Relaxed structures: Al

Films of Al with (10-10) faces were cut to different thicknesses. Each has the bulk's composition, and bare surfaces. The in-plane lattice was held at the bulk's, and all atoms relaxed.

Al (P63/mmc), relaxed in revPBE+D3(BJ) (Quantum ESPRESSO):
{"group": "P6_3/mmc", "cell": {"a": 2.79, "c": 4.586}, "sites": [["Al", "2c", "1/3", "2/3", 0.25]]}

The (10-10) surface of Al (P63/mmc), 4.9 Å film, relaxed in PBEsol (VASP):
4
Lattice="2.8401 0 0 0 4.6699 0 0 0 16.2804" pbc="T T F"
Al 0 1.167 6.91
Al 1.42 3.502 6.909
Al 1.42 1.167 9.372
Al 0 3.502 9.37

The (10-10) surface of Al (P63/mmc), 4.9 Å film, relaxed in revPBE+D3(BJ) (Quantum ESPRESSO):
4
Lattice="2.7903 0 0 0 4.5864 0 0 0 16.2804" pbc="T T F"
Al 0 1.147 6.907
Al 1.395 3.44 6.893
Al 1.395 1.147 9.387
Al 0 3.44 9.374

The (10-10) surface of Al (P63/mmc), 4.9 Å film, relaxed in r2SCAN (GPAW):
4
Lattice="2.8246 0 0 0 4.6421 0 0 0 16.2804" pbc="T T F"
Al 0 1.161 6.916
Al 1.412 3.482 6.919
Al 1.412 1.161 9.361
Al 0 3.482 9.364

The (10-10) surface of Al (P63/mmc), 7.4 Å film, relaxed in PBEsol (VASP):
6
Lattice="2.8401 0 0 0 4.6699 0 0 0 18.7406" pbc="T T F"
Al 1.42 3.502 6.59
Al 0 1.167 7.229
Al 0 3.502 9.015
Al 1.42 1.167 9.726
Al 1.42 3.502 11.511
Al 0 1.167 12.15

The (10-10) surface of Al (P63/mmc), 7.4 Å film, relaxed in revPBE+D3(BJ) (Quantum ESPRESSO):
6
Lattice="2.7903 0 0 0 4.5864 0 0 0 18.7406" pbc="T T F"
Al 1.395 3.44 6.582
Al 0 1.147 7.26
Al 0 3.44 9.008
Al 1.395 1.147 9.733
Al 1.395 3.44 11.481
Al 0 1.147 12.159

The (10-10) surface of Al (P63/mmc), 7.4 Å film, relaxed in r2SCAN (GPAW):
6
Lattice="2.8246 0 0 0 4.6421 0 0 0 18.7406" pbc="T T F"
Al 1.412 3.482 6.607
Al 0 1.161 7.243
Al 0 3.482 9.017
Al 1.412 1.161 9.723
Al 1.412 3.482 11.498
Al 0 1.161 12.133

The (10-10) surface of Al (P63/mmc), 9.8 Å film, relaxed in PBEsol (VASP):
8
Lattice="2.8401 0 0 0 4.6699 0 0 0 21.2009" pbc="T T F"
Al 1.42 3.502 6.589
Al 0 1.167 7.208
Al 0 3.502 9.023
Al 1.42 1.167 9.749
Al 1.42 3.502 11.451
Al 0 1.167 12.178
Al 0 3.502 13.993
Al 1.42 1.167 14.612

The (10-10) surface of Al (P63/mmc), 9.8 Å film, relaxed in revPBE+D3(BJ) (Quantum ESPRESSO):
8
Lattice="2.7903 0 0 0 4.5864 0 0 0 21.2009" pbc="T T F"
Al 1.395 3.44 6.583
Al 0 1.147 7.249
Al 0 3.44 9.022
Al 1.395 1.147 9.769
Al 1.395 3.44 11.432
Al 0 1.147 12.179
Al 0 3.44 13.952
Al 1.395 1.147 14.618

The (10-10) surface of Al (P63/mmc), 9.8 Å film, relaxed in r2SCAN (GPAW):
8
Lattice="2.8246 0 0 0 4.6421 0 0 0 21.2009" pbc="T T F"
Al 1.412 3.482 6.6
Al 0 1.161 7.225
Al 0 3.482 9.019
Al 1.412 1.161 9.757
Al 1.412 3.482 11.444
Al 0 1.161 12.181
Al 0 3.482 13.976
Al 1.412 1.161 14.601

The (10-10) surface of Al (P63/mmc), 12.3 Å film, relaxed in PBEsol (VASP):
10
Lattice="2.8401 0 0 0 4.6699 0 0 0 23.6612" pbc="T T F"
Al 1.42 3.502 6.633
Al 0 1.167 7.238
Al 0 3.502 9.029
Al 1.42 1.167 9.763
Al 1.42 3.502 11.439
Al 0 1.167 12.222
Al 0 3.502 13.898
Al 1.42 1.167 14.632
Al 1.42 3.502 16.423
Al 0 1.167 17.028

The (10-10) surface of Al (P63/mmc), 12.3 Å film, relaxed in revPBE+D3(BJ) (Quantum ESPRESSO):
10
Lattice="2.7903 0 0 0 4.5864 0 0 0 23.6612" pbc="T T F"
Al 1.395 3.44 6.63
Al 0 1.147 7.285
Al 0 3.44 9.048
Al 1.395 1.147 9.793
Al 1.395 3.44 11.44
Al 0 1.147 12.221
Al 0 3.44 13.869
Al 1.395 1.147 14.613
Al 1.395 3.44 16.376
Al 0 1.147 17.031

The (10-10) surface of Al (P63/mmc), 12.3 Å film, relaxed in r2SCAN (GPAW):
10
Lattice="2.8246 0 0 0 4.6421 0 0 0 23.6612" pbc="T T F"
Al 1.412 3.482 6.653
Al 0 1.161 7.254
Al 0 3.482 9.039
Al 1.412 1.161 9.767
Al 1.412 3.482 11.44
Al 0 1.161 12.221
Al 0 3.482 13.894
Al 1.412 1.161 14.622
Al 1.412 3.482 16.407
Al 0 1.161 17.009
